Relaxed structures: Sn2Si2CGe3

The amount of Ga in Sn2Si2CGe3 was varied, by putting it in place of one Sn atom (next to 2 C) in cells of 32 and 16 atoms. In each cell the atoms and the lattice relaxed.

Sn2Si2CGe3 (Pmm2), relaxed in PBEsol (GPAW):
{"group": "Pmm2", "cell": {"a": 3.923, "b": 7.781, "c": 5.546}, "sites": [["C", "1c", 0.5, 0, 0.2852], ["Ge", "1d", 0.5, 0.5, 0.2763], ["Ge", "2g", 0, 0.2247, 0.7228], ["Si", "2h", 0.5, 0.2069, 0.4758], ["Sn", "1a", 0, 0, 0.0702], ["Sn", "1b", 0, 0.5, 0.971]]}

Ga substituting for Sn (next to 2 C) in Sn2Si2CGe3 (Pmm2), 12.5% Ga, relaxed in r2SCAN (VASP):
{"group": "Fmm2", "cell": {"a": 15.334, "b": 15.62, "c": 11.177}, "sites": [["C", "8c", 0, 0.1194, 0.8601], ["C", "8c", 0, 0.1261, 0.3576], ["Ga", "4a", 0, 0, 0.9574], ["Ge", "8d", 0.1014, 0, 0.1333], ["Ge", "8d", 0.1142, 0, 0.64], ["Ge", "16e", 0.1126, 0.2495, 0.6411], ["Ge", "16e", 0.2499, 0.1242, 0.362], ["Si", "16e", 0.1034, 0.124, 0.7634], ["Si", "16e", 0.1035, 0.124, 0.2603], ["Sn", "4a", 0, 0, 0.4662], ["Sn", "8b", 0.25, 0.25, 0.0126], ["Sn", "8c", 0, 0.2471, 0.967], ["Sn", "8d", 0.2457, 0, 0.0139]]}

Ga substituting for Sn (next to 2 C) in Sn2Si2CGe3 (Pmm2), 12.5% Ga, relaxed in PBEsol (SIESTA):
{"group": "Fmm2", "cell": {"a": 15.317, "b": 15.7, "c": 11.238}, "sites": [["C", "8c", 0, 0.1191, 0.8607], ["C", "8c", 0, 0.1263, 0.3584], ["Ga", "4a", 0, 0, 0.9529], ["Ge", "8d", 0.0984, 0, 0.1333], ["Ge", "8d", 0.1133, 0, 0.64], ["Ge", "16e", 0.1111, 0.2495, 0.6417], ["Ge", "16e", 0.2499, 0.1242, 0.3622], ["Si", "16e", 0.1032, 0.124, 0.7635], ["Si", "16e", 0.1036, 0.1237, 0.2607], ["Sn", "4a", 0, 0, 0.4644], ["Sn", "8b", 0.25, 0.25, 0.0129], ["Sn", "8c", 0, 0.2468, 0.9648], ["Sn", "8d", 0.2448, 0, 0.0148]]}

Ga substituting for Sn (next to 2 C) in Sn2Si2CGe3 (Pmm2), 25% Ga, relaxed in r2SCAN (VASP):
16
Lattice="-3.8754 0 -5.6381 3.8754 0 -5.6381 0 -7.5217 0" pbc="T T T"
Ga 0 0 -10.788
Ge 0 -5.847 -7.243
Ge 0 -1.675 -7.243
Sn 0 -3.761 -5.755
Sn 0 0 -5.236
Ge -1.963 -3.761 -4.079
Ge 1.963 -3.761 -4.079
C -2.011 0 -4.077
C 2.011 0 -4.077
Si -1.924 -5.971 -2.961
Si 1.924 -5.971 -2.961
Si -1.924 -1.551 -2.961
Si 1.924 -1.551 -2.961
Ge 0 -6.013 -1.52
Ge 0 -1.509 -1.52
Sn 0 -3.761 -0.198

Ga substituting for Sn (next to 2 C) in Sn2Si2CGe3 (Pmm2), 25% Ga, relaxed in PBEsol (GPAW):
16
Lattice="-3.891 0 -5.6607 3.891 0 -5.6607 0 -7.4425 0" pbc="T T T"
Ga 0 0 -10.794
Ge 0 -5.829 -7.278
Ge 0 -1.614 -7.278
Sn 0 -3.721 -5.776
Sn 0 0 -5.203
Ge -1.981 -3.721 -4.109
Ge 1.981 -3.721 -4.109
C -2.012 0 -4.102
C 2.012 0 -4.102
Si -1.927 -5.906 -2.976
Si 1.927 -5.906 -2.976
Si -1.927 -1.536 -2.976
Si 1.927 -1.536 -2.976
Ge 0 -5.983 -1.531
Ge 0 -1.459 -1.531
Sn 0 -3.721 -0.21
